Monoclinic Zn6S2Se3Te from first principles

The starting structure is that of Zn2SSe (P-4m2), with 1/3 of the S replaced by Te in one ordered arrangement.

How was it computed?
We optimised the atoms and lattice with plane-wave r2SCAN in VASP, keeping the symmetry. We then ran the hybrid HSE06@PBE (GPAW) on the result. For comparison we relaxed it with PBEsol (VASP) and the machine-learned potential MACE-MPA-0.

Computing times, on virtual CPUs of a shared Intel Xeon server
Method | k-points | One run
r2SCAN (VASP) | 4×7×3 | not given
PBEsol (VASP) | 4×7×3 | not given
LAK (VASP) | 4×7×3 | not given
HSE06@PBE (GPAW) | 2×4×2 | 2.9 min on 4 CPUs
MACE-MPA-0 | n/a | under 1 s on 1 CPU
One run is the wall time to compute the 12-atom cell from scratch, at fixed geometry with those k-points, plus any analysis of its bands, orbitals and charges, which differs between methods.

Spin-orbit coupling is left out of the properties listed below, though the crystal holds Te. The formation energy's elemental references include the S8 molecule.

Where are the atoms?
The crystal is monoclinic (Pm). Its primitive cell in POSCAR format:
Zn6S2Se3Te
1.0
-6.9146 0 0.0047
0 4.0014 0
0.0174 0 -9.777
S Zn Se Te
2 6 3 1
Direct
0.5056 0.5 0.499
0.8268 0.5 0.1667
0.5157 0.5 0.7387
0.9847 0 0.7364
0.8225 0.5 0.4073
0.3465 0 0.427
0.156 0.5 0.1024
0.6739 0 0.0878
0.6656 0 0.8343
0.9969 0 0.4881
0.3376 0 0.177
0.1682 0.5 0.8354

What is known of its stability?
At 0 K, MACE-MPA-0 finds no imaginary vibration in a supercell of 24 atoms.

What does the calculation predict?
Property | Method and value
Band gap (eV) | r2SCAN gives 1.33, HSE06@PBE gives 1.69, PBEsol gives 0.75
Formation energy (eV/atom) | r2SCAN gives −0.814, PBEsol gives −0.642, MACE-MPA-0 gives −0.686
Volume per atom (Å³) | r2SCAN gives 22.54, PBEsol gives 22.17, MACE-MPA-0 gives 23.40
Bulk modulus (GPa) | MACE-MPA-0 gives 55
Harmonic-mean electron mass (m_e) | r2SCAN gives 0.147, PBEsol gives 0.110
Harmonic-mean hole mass (m_e) | r2SCAN gives 0.32, PBEsol gives 0.26

In r2SCAN the gap is direct.